Relaxed structures: SrTiO3

In SrTiO3, one Ti atom in 8 was replaced by Ca, Ge or As. All runs used one cell of 40 atoms, in which the atoms and the lattice relaxed.

SrTiO3 (Pm-3m), relaxed in vdW-DF3-opt1 (Quantum ESPRESSO):
{"group": "Pm-3m", "cell": {"a": 3.894}, "sites": [["O", "3c", 0, 0.5, 0.5], ["Sr", "1a", 0, 0, 0], ["Ti", "1b", 0.5, 0.5, 0.5]]}

SrTiO3 (Pm-3m), relaxed in r2SCAN+D3(BJ)-ATM (our DFT code):
{"group": "Pm-3m", "cell": {"a": 3.898}, "sites": [["O", "3c", 0, 0.5, 0.5], ["Sr", "1a", 0, 0, 0], ["Ti", "1b", 0.5, 0.5, 0.5]]}

Ca substituting for Ti in SrTiO3 (Pm-3m), 1 in 8, spin-polarized, relaxed in r2SCAN (our DFT code) (doubtful: the cell's symmetry or starting geometry may have kept it from a lower structure):
{"group": "Pm-3m", "cell": {"a": 7.923}, "sites": [["Ca", "1a", 0, 0, 0], ["O", "6e", 0, 0, 0.269], ["O", "6f", 0.251, 0.5, 0.5], ["O", "12h", 0, 0.2536, 0.5], ["Sr", "8g", 0.2501, 0.2501, 0.2501], ["Ti", "1b", 0.5, 0.5, 0.5], ["Ti", "3c", 0, 0.5, 0.5], ["Ti", "3d", 0, 0, 0.5]]}

Ca substituting for Ti in SrTiO3 (Pm-3m), 1 in 8, spin-polarized, relaxed in PBEsol (our DFT code) (doubtful):
{"group": "Pm-3m", "cell": {"a": 7.886}, "sites": [["Ca", "1a", 0, 0, 0], ["O", "6e", 0, 0, 0.2681], ["O", "6f", 0.251, 0.5, 0.5], ["O", "12h", 0, 0.2532, 0.5], ["Sr", "8g", 0.25, 0.25, 0.25], ["Ti", "1b", 0.5, 0.5, 0.5], ["Ti", "3c", 0, 0.5, 0.5], ["Ti", "3d", 0, 0, 0.5]]}

Ca substituting for Ti in SrTiO3 (Pm-3m), 1 in 8, spin-polarized, relaxed in r2SCAN+D3(BJ)-ATM (our DFT code) (doubtful: the cell's symmetry or starting geometry may have kept it from a lower structure):
{"group": "Pm-3m", "cell": {"a": 7.904}, "sites": [["Ca", "1a", 0, 0, 0], ["O", "6e", 0, 0, 0.2687], ["O", "6f", 0.251, 0.5, 0.5], ["O", "12h", 0, 0.2534, 0.5], ["Sr", "8g", 0.2501, 0.2501, 0.2501], ["Ti", "1b", 0.5, 0.5, 0.5], ["Ti", "3c", 0, 0.5, 0.5], ["Ti", "3d", 0, 0, 0.5]]}

Ge substituting for Ti in SrTiO3 (Pm-3m), 1 in 8, relaxed in r2SCAN (our DFT code):
{"group": "Pm-3m", "cell": {"a": 7.788}, "sites": [["Ge", "1a", 0, 0, 0], ["O", "6e", 0, 0, 0.2454], ["O", "6f", 0.2497, 0.5, 0.5], ["O", "12h", 0, 0.2495, 0.5], ["Sr", "8g", 0.249, 0.249, 0.249], ["Ti", "1b", 0.5, 0.5, 0.5], ["Ti", "3c", 0, 0.5, 0.5], ["Ti", "3d", 0, 0, 0.5]]}

Ge substituting for Ti in SrTiO3 (Pm-3m), 1 in 8, relaxed in PBEsol (our DFT code):
{"group": "Pm-3m", "cell": {"a": 7.76}, "sites": [["Ge", "1a", 0, 0, 0], ["O", "6e", 0, 0, 0.2463], ["O", "6f", 0.2498, 0.5, 0.5], ["O", "12h", 0, 0.2496, 0.5], ["Sr", "8g", 0.2493, 0.2493, 0.2493], ["Ti", "1b", 0.5, 0.5, 0.5], ["Ti", "3c", 0, 0.5, 0.5], ["Ti", "3d", 0, 0, 0.5]]}

Ge substituting for Ti in SrTiO3 (Pm-3m), 1 in 8, relaxed in vdW-DF3-opt1 (Quantum ESPRESSO):
{"group": "Pm-3m", "cell": {"a": 7.763}, "sites": [["Ge", "1a", 0, 0, 0], ["O", "6e", 0, 0, 0.2455], ["O", "6f", 0.2497, 0.5, 0.5], ["O", "12h", 0, 0.2496, 0.5], ["Sr", "8g", 0.2491, 0.2491, 0.2491], ["Ti", "1b", 0.5, 0.5, 0.5], ["Ti", "3c", 0, 0.5, 0.5], ["Ti", "3d", 0, 0, 0.5]]}

Ge substituting for Ti in SrTiO3 (Pm-3m), 1 in 8, relaxed in r2SCAN+D3(BJ)-ATM (our DFT code):
{"group": "Pm-3m", "cell": {"a": 7.771}, "sites": [["Ge", "1a", 0, 0, 0], ["O", "6e", 0, 0, 0.2454], ["O", "6f", 0.2497, 0.5, 0.5], ["O", "12h", 0, 0.2495, 0.5], ["Sr", "8g", 0.249, 0.249, 0.249], ["Ti", "1b", 0.5, 0.5, 0.5], ["Ti", "3c", 0, 0.5, 0.5], ["Ti", "3d", 0, 0, 0.5]]}

As substituting for Ti in SrTiO3 (Pm-3m), 1 in 8, spin-polarized, relaxed in r2SCAN (our DFT code) (doubtful: the cell's symmetry or starting geometry may have kept it from a lower structure):
{"group": "Pm-3m", "cell": {"a": 7.788}, "sites": [["As", "1a", 0, 0, 0], ["O", "6e", 0, 0, 0.2375], ["O", "6f", 0.2494, 0.5, 0.5], ["O", "12h", 0, 0.2481, 0.5], ["Sr", "8g", 0.2517, 0.2517, 0.2517], ["Ti", "1b", 0.5, 0.5, 0.5], ["Ti", "3c", 0, 0.5, 0.5], ["Ti", "3d", 0, 0, 0.5]]}

As substituting for Ti in SrTiO3 (Pm-3m), 1 in 8, spin-polarized, relaxed in PBEsol (our DFT code) (doubtful: the cell's symmetry or starting geometry may have kept it from a lower structure):
{"group": "Pm-3m", "cell": {"a": 7.759}, "sites": [["As", "1a", 0, 0, 0], ["O", "6e", 0, 0, 0.2394], ["O", "6f", 0.2495, 0.5, 0.5], ["O", "12h", 0, 0.2484, 0.5], ["Sr", "8g", 0.2521, 0.2521, 0.2521], ["Ti", "1b", 0.5, 0.5, 0.5], ["Ti", "3c", 0, 0.5, 0.5], ["Ti", "3d", 0, 0, 0.5]]}

As substituting for Ti in SrTiO3 (Pm-3m), 1 in 8, spin-polarized, relaxed in r2SCAN+D3(BJ)-ATM (our DFT code) (doubtful: the cell's symmetry or starting geometry may have kept it from a lower structure):
{"group": "Pm-3m", "cell": {"a": 7.77}, "sites": [["As", "1a", 0, 0, 0], ["O", "6e", 0, 0, 0.2375], ["O", "6f", 0.2494, 0.5, 0.5], ["O", "12h", 0, 0.2481, 0.5], ["Sr", "8g", 0.2517, 0.2517, 0.2517], ["Ti", "1b", 0.5, 0.5, 0.5], ["Ti", "3c", 0, 0.5, 0.5], ["Ti", "3d", 0, 0, 0.5]]}
